Monoclinic Au2BiS3 from first principles

Au2BiS3 was modelled from Cu2BiS3 (Pc; itself made from Ag2BiO3 by substitution) by replacing Cu by Au.

Method
PBEsol: plane-wave DFT (VASP), gave the structure
r2SCANh: hybrid DFT (VASP), at the PBEsol geometry
PET-OMat-S: machine-learned potential, relaxed for itself
mBJ: DFT with a model potential (VASP), at the PBEsol geometry

Computing times, on virtual CPUs of a shared server
Method | k-points | One run
PBEsol (VASP) | 4×3×2 | 4.6 min on 6 CPUs
mBJ (VASP) | 4×3×2 | 3.8 min on 16 CPUs
r2SCANh (VASP) | 2×2×1 | 6.9 min on 16 CPUs
PET-OMat-S | n/a | under 1 s on 1 CPU
One run is the wall time to compute the 24-atom cell from scratch, at fixed geometry with those k-points, plus any analysis of its bands, orbitals and charges, which differs between methods.

The r2SCANh k-mesh misses a band edge, which was reached by a step of 0.16 eV along the PBEsol bands. Spin-orbit coupling is left out of the properties listed below, though the crystal holds Bi. The formation energy's elemental references include the S8 molecule. In PBEsol, the conduction edge lies off the points of symmetry and was only roughly located, which at times puts the electron mass 10% or more off.

Structure
Monoclinic, P21/c (No. 14), with a = 6.903 Å, b = 6.778 Å, c = 13.715 Å, β = 120.0°
S 4e (0.569, 0.131, 0.1756), 4e (0.314, 0.201, 0.4189), 4e (0.023, 0.782, 0.4157)
Au 2a (0, 0, 0), 4e (0.058, 0.708, 0.2185), 2b (1/2, 0, 0)
Bi 4e (0.318, 0.487, 0.0971)

Properties
Property | Method and value
Band gap (eV) | PBEsol gives 0.65, r2SCANh gives 1.31, mBJ gives 0.83
Formation energy (eV/atom) | PBEsol gives −0.164, PET-OMat-S gives −0.175
Volume per atom (Å³) | PBEsol gives 23.17, PET-OMat-S gives 25.19
Bulk modulus (GPa) | PET-OMat-S gives 30
Harmonic-mean electron mass (m_e) | PBEsol gives 1.178, mBJ gives 1.349
Harmonic-mean hole mass (m_e) | PBEsol gives 0.75, mBJ gives 0.97

In PBEsol the gap is indirect; the valence edge is mainly S p and Au d; the conduction edge is mainly S p and Au d.

Stability
At 0 K, PET-OMat-S finds no imaginary vibration in a supercell of 48 atoms.